Relaxed structures: InGaPAs

A uniaxial stress strained InGaPAs along [010]. Positive strain is tensile. Indices refer to the conventional cell of the ordered crystal (Pmm2). On the tetragonal axes of the simpler crystal in which P and As aren't told apart, [010] is of the type <100>. The atoms and the rest of the lattice relaxed, so that the only stress is the imposed one.

InGaPAs (Pmm2), -1.2% uniaxial strain along [010], relaxed in PBE (VASP):
{"group": "Pmm2", "cell": {"a": 4.088, "b": 4.112, "c": 5.913}, "sites": [["As", "1d", 0.5, 0.5, 0.0197], ["Ga", "1b", 0, 0.5, 0.2589], ["In", "1c", 0.5, 0, 0.7416], ["P", "1a", 0, 0, 0.4798]]}

InGaPAs (Pmm2), +1.2% uniaxial strain along [010], relaxed in PBE (VASP):
{"group": "Pmm2", "cell": {"a": 4.111, "b": 4.188, "c": 5.848}, "sites": [["As", "1d", 0.5, 0.5, 0.9785], ["Ga", "1c", 0.5, 0, 0.7425], ["In", "1b", 0, 0.5, 0.2605], ["P", "1a", 0, 0, 0.5185]]}

InGaPAs (Pmm2), +2.4% uniaxial strain along [010], relaxed in PBE (VASP):
{"group": "Pmm2", "cell": {"a": 4.109, "b": 4.237, "c": 5.819}, "sites": [["As", "1d", 0.5, 0.5, 0.9776], ["Ga", "1c", 0.5, 0, 0.7431], ["In", "1b", 0, 0.5, 0.2617], ["P", "1a", 0, 0, 0.5176]]}

InGaPAs (Pmm2), +2.4% uniaxial strain along [010], other dimensions held, relaxed in PBE (VASP):
{"group": "Pmm2", "cell": {"a": 4.111, "b": 4.237, "c": 5.88}, "sites": [["As", "1d", 0.5, 0.5, 0.9779], ["Ga", "1c", 0.5, 0, 0.7431], ["In", "1b", 0, 0.5, 0.2614], ["P", "1a", 0, 0, 0.5175]]}
